Relaxed structures: Ga2SiSe

Biaxial strain was applied to Ga2SiSe in the (100) plane. Positive strain is tensile. The atoms and the rest of the lattice relaxed, so that the only stress is the imposed one.

Ga2SiSe (I-42d), relaxed in LDA (GPAW):
{"group": "I-42d", "cell": {"a": 5.635, "c": 11.391}, "sites": [["Ga", "8d", 0.2266, 0.75, 0.125], ["Se", "4b", 0, 0, 0.5], ["Si", "4a", 0, 0, 0]]}

Ga2SiSe (I-42d), relaxed in PBEsol+D3 (SIESTA):
{"group": "I-42d", "cell": {"a": 5.666, "c": 11.487}, "sites": [["Ga", "8d", 0.2231, 0.75, 0.125], ["Se", "4b", 0, 0, 0.5], ["Si", "4a", 0, 0, 0]]}

Ga2SiSe (I-42d), -1% biaxial strain in the (100) plane, relaxed in r2SCAN (our DFT code):
{"group": "I2_12_12_1", "cell": {"a": 5.623, "b": 5.733, "c": 11.367}, "sites": [["Ga", "4a", 0.2238, 0.5, 0.75], ["Ga", "4b", 0.25, 0.0262, 0.5], ["Se", "4c", 0, 0.25, 0.1243], ["Si", "4c", 0, 0.25, 0.6253]]}

Ga2SiSe (I-42d), -1% biaxial strain in the (100) plane, relaxed in PBEsol (our DFT code):
{"group": "I2_12_12_1", "cell": {"a": 5.607, "b": 5.72, "c": 11.335}, "sites": [["Ga", "4a", 0.2253, 0.5, 0.75], ["Ga", "4b", 0.25, 0.0247, 0.5], ["Se", "4c", 0, 0.25, 0.1244], ["Si", "4c", 0, 0.25, 0.6253]]}

Ga2SiSe (I-42d), -1% biaxial strain in the (100) plane, relaxed in LDA (GPAW):
{"group": "I2_12_12_1", "cell": {"a": 5.579, "b": 5.695, "c": 11.277}, "sites": [["Ga", "4a", 0.2271, 0.5, 0.75], ["Ga", "4b", 0.25, 0.023, 0.5], ["Se", "4c", 0, 0.25, 0.1244], ["Si", "4c", 0, 0.25, 0.6253]]}

Ga2SiSe (I-42d), -1% biaxial strain in the (100) plane, relaxed in PBEsol+D3 (SIESTA):
{"group": "I2_12_12_1", "cell": {"a": 5.609, "b": 5.726, "c": 11.372}, "sites": [["Ga", "4a", 0.2233, 0.5, 0.75], ["Ga", "4b", 0.25, 0.0264, 0.5], ["Se", "4c", 0, 0.25, 0.1244], ["Si", "4c", 0, 0.25, 0.6253]]}

Ga2SiSe (I-42d), -0.5% biaxial strain in the (100) plane, relaxed in r2SCAN (our DFT code):
{"group": "I2_12_12_1", "cell": {"a": 5.651, "b": 5.706, "c": 11.425}, "sites": [["Ga", "4a", 0.2236, 0.5, 0.75], ["Ga", "4b", 0.25, 0.0264, 0.5], ["Se", "4c", 0, 0.25, 0.1247], ["Si", "4c", 0, 0.25, 0.6252]]}

Ga2SiSe (I-42d), -0.5% biaxial strain in the (100) plane, relaxed in PBEsol (our DFT code):
{"group": "I2_12_12_1", "cell": {"a": 5.635, "b": 5.692, "c": 11.392}, "sites": [["Ga", "4a", 0.2251, 0.5, 0.75], ["Ga", "4b", 0.25, 0.0249, 0.5], ["Se", "4c", 0, 0.25, 0.1247], ["Si", "4c", 0, 0.25, 0.6252]]}

Ga2SiSe (I-42d), -0.5% biaxial strain in the (100) plane, relaxed in LDA (GPAW):
{"group": "I2_12_12_1", "cell": {"a": 5.607, "b": 5.665, "c": 11.334}, "sites": [["Ga", "4a", 0.2268, 0.5, 0.75], ["Ga", "4b", 0.25, 0.0232, 0.5], ["Se", "4c", 0, 0.25, 0.1247], ["Si", "4c", 0, 0.25, 0.6252]]}

Ga2SiSe (I-42d), -0.5% biaxial strain in the (100) plane, relaxed in PBEsol+D3 (SIESTA):
{"group": "I2_12_12_1", "cell": {"a": 5.637, "b": 5.696, "c": 11.43}, "sites": [["Ga", "4a", 0.2233, 0.5, 0.75], ["Ga", "4b", 0.25, 0.0266, 0.5], ["Se", "4c", 0, 0.25, 0.1247], ["Si", "4c", 0, 0.25, 0.6252]]}

Ga2SiSe (I-42d), +0.5% biaxial strain in the (100) plane, relaxed in r2SCAN (our DFT code):
{"group": "I2_12_12_1", "cell": {"a": 5.652, "b": 5.708, "c": 11.539}, "sites": [["Ga", "4a", 0.2231, 0, 0.75], ["Ga", "4b", 0.25, 0.4731, 0.5], ["Se", "4c", 0, 0.25, 0.1247], ["Si", "4c", 0, 0.25, 0.6252]]}

Ga2SiSe (I-42d), +0.5% biaxial strain in the (100) plane, relaxed in PBEsol (our DFT code):
{"group": "I2_12_12_1", "cell": {"a": 5.635, "b": 5.692, "c": 11.507}, "sites": [["Ga", "4a", 0.2246, 0, 0.75], ["Ga", "4b", 0.25, 0.4746, 0.5], ["Se", "4c", 0, 0.25, 0.1247], ["Si", "4c", 0, 0.25, 0.6252]]}

Ga2SiSe (I-42d), +0.5% biaxial strain in the (100) plane, relaxed in LDA (GPAW):
{"group": "I2_12_12_1", "cell": {"a": 5.605, "b": 5.664, "c": 11.448}, "sites": [["Ga", "4a", 0.2264, 0, 0.75], ["Ga", "4b", 0.25, 0.4764, 0.5], ["Se", "4c", 0, 0.25, 0.1247], ["Si", "4c", 0, 0.25, 0.6252]]}

Ga2SiSe (I-42d), +0.5% biaxial strain in the (100) plane, relaxed in PBEsol+D3 (SIESTA):
{"group": "I2_12_12_1", "cell": {"a": 5.635, "b": 5.694, "c": 11.545}, "sites": [["Ga", "4a", 0.2229, 0, 0.75], ["Ga", "4b", 0.25, 0.473, 0.5], ["Se", "4c", 0, 0.25, 0.1247], ["Si", "4c", 0, 0.25, 0.6251]]}

Ga2SiSe (I-42d), +1% biaxial strain in the (100) plane, relaxed in r2SCAN (our DFT code):
{"group": "I2_12_12_1", "cell": {"a": 5.625, "b": 5.736, "c": 11.597}, "sites": [["Ga", "4a", 0.2228, 0, 0.75], ["Ga", "4b", 0.25, 0.4729, 0.5], ["Se", "4c", 0, 0.25, 0.1243], ["Si", "4c", 0, 0.25, 0.6253]]}

Ga2SiSe (I-42d), +1% biaxial strain in the (100) plane, relaxed in PBEsol (our DFT code):
{"group": "I2_12_12_1", "cell": {"a": 5.605, "b": 5.72, "c": 11.564}, "sites": [["Ga", "4a", 0.2244, 0, 0.75], ["Ga", "4b", 0.25, 0.4744, 0.5], ["Se", "4c", 0, 0.25, 0.1243], ["Si", "4c", 0, 0.25, 0.6253]]}

Ga2SiSe (I-42d), +1% biaxial strain in the (100) plane, relaxed in LDA (GPAW):
{"group": "I2_12_12_1", "cell": {"a": 5.575, "b": 5.692, "c": 11.505}, "sites": [["Ga", "4a", 0.2262, 0, 0.75], ["Ga", "4b", 0.25, 0.4762, 0.5], ["Se", "4c", 0, 0.25, 0.1243], ["Si", "4c", 0, 0.25, 0.6253]]}

Ga2SiSe (I-42d), +1% biaxial strain in the (100) plane, relaxed in PBEsol+D3 (SIESTA):
{"group": "I2_12_12_1", "cell": {"a": 5.604, "b": 5.722, "c": 11.602}, "sites": [["Ga", "4a", 0.2226, 0, 0.75], ["Ga", "4b", 0.25, 0.4729, 0.5], ["Se", "4c", 0, 0.25, 0.1243], ["Si", "4c", 0, 0.25, 0.6253]]}

Ga2SiSe (I-42d), +1% biaxial strain in the (100) plane, other dimensions held, relaxed in r2SCAN (our DFT code):
{"group": "I2_12_12_1", "cell": {"a": 5.679, "b": 5.736, "c": 11.597}, "sites": [["Ga", "4a", 0.2226, 0, 0.75], ["Ga", "4b", 0.25, 0.4726, 0.5], ["Se", "4c", 0, 0.25, 0.1247], ["Si", "4c", 0, 0.25, 0.6252]]}

Ga2SiSe (I-42d), +1% biaxial strain in the (100) plane, other dimensions held, relaxed in PBEsol (our DFT code):
{"group": "I2_12_12_1", "cell": {"a": 5.663, "b": 5.72, "c": 11.564}, "sites": [["Ga", "4a", 0.2241, 0, 0.75], ["Ga", "4b", 0.25, 0.4742, 0.5], ["Se", "4c", 0, 0.25, 0.1247], ["Si", "4c", 0, 0.25, 0.6252]]}

Ga2SiSe (I-42d), +1% biaxial strain in the (100) plane, other dimensions held, relaxed in LDA (GPAW):
{"group": "I2_12_12_1", "cell": {"a": 5.636, "b": 5.692, "c": 11.505}, "sites": [["Ga", "4a", 0.226, 0, 0.75], ["Ga", "4b", 0.25, 0.476, 0.5], ["Se", "4c", 0, 0.25, 0.1247], ["Si", "4c", 0, 0.25, 0.6252]]}

Ga2SiSe (I-42d), +1% biaxial strain in the (100) plane, other dimensions held, relaxed in PBEsol+D3 (SIESTA):
{"group": "I2_12_12_1", "cell": {"a": 5.666, "b": 5.722, "c": 11.602}, "sites": [["Ga", "4a", 0.2223, 0, 0.75], ["Ga", "4b", 0.25, 0.4725, 0.5], ["Se", "4c", 0, 0.25, 0.1247], ["Si", "4c", 0, 0.25, 0.6251]]}
